Relaxed structures: Ta2TiC3

In Ta2TiC3, every Ta atom was replaced by Nb or Hf. Each began in the structure of Ta2TiC3, and the atoms and the lattice relaxed within its symmetry.

Hf2TiC3 (P-3m1), held on the lattice of Ta2TiC3, relaxed in PBEsol (our DFT code):
{"group": "P-3m1", "cell": {"a": 3.113, "c": 7.59}, "sites": [["C", "1b", 0, 0, 0.5], ["C", "2d", "1/3", "2/3", 0.8457], ["Hf", "2d", "1/3", "2/3", 0.327], ["Ti", "1a", 0, 0, 0]]}

Hf2TiC3 (P-3m1), held on the lattice of Ta2TiC3, relaxed in PBE (GPAW):
{"group": "P-3m1", "cell": {"a": 3.141, "c": 7.664}, "sites": [["C", "1b", 0, 0, 0.5], ["C", "2d", "1/3", "2/3", 0.846], ["Hf", "2d", "1/3", "2/3", 0.327], ["Ti", "1a", 0, 0, 0]]}
